Crystal record: Hf7TiN4 (Imm2)

Hf7TiN4 was modelled from Ti2N (P42/mnm) by replacing 87.5% of the Ti by Hf in an ordered pattern.

The geometry is from r2SCAN (500 eV cutoff) under symmetry constraints. Values from the machine-learned potential PET-MAD-S 1.6 follow a separate relaxation.

Computing times, on virtual CPUs of a shared AMD EPYC server
Method | k-points | One run
r2SCAN | 7×7×7 | 3.9 min on 1 CPU
r2SCAN+SOC | 7×7×7 | 2.7 min on 6 CPUs
PET-MAD-S 1.6 | n/a | under 1 s on 1 CPU
One run is the wall time to compute the 12-atom cell from scratch, at fixed geometry with those k-points, plus any analysis of its bands, orbitals and charges, which differs between methods.

A machine-learned potential finds that this structure, once disturbed, distorts and gains at least 5 meV per atom. The density of states is a broadened average over interpolated bands, and can be 20% or more from the value at the Fermi level itself.

{"space_group": "Imm2 (No. 44)", "abc_angstrom": [6.447, 7.533, 7.413], "angles": [90, 90, 90], "sites": [["N", "4c", 0.2561, 0, 0.244], ["N", "2a", 0, 0, 0.7496], ["N", "2b", 0, 0.5, 0.2582], ["Hf", "8e", 0.2473, 0.2946, 0.2504], ["Hf", "2a", 0, 0, 0.4536], ["Hf", "2b", 0.5, 0, 0.4533], ["Hf", "2a", 0, 0, 0.0462], ["Ti", "2b", 0.5, 0, 0.0494]]}

Property | Method and value
Formation energy (eV/atom) | r2SCAN gives −1.346, PET-MAD-S 1.6 gives −1.368
Volume per atom (Å³) | r2SCAN gives 15.00, PET-MAD-S 1.6 gives 14.94
Density of states within 0.4 eV of E_F (states/eV per atom) | r2SCAN gives 0.39

It has no band gap in r2SCAN, and the states at the Fermi level are mainly Hf d.

At 0 K, r2SCAN finds no imaginary vibration at the zone centre, though PBEsol in a DFT program finds it unstable against strain.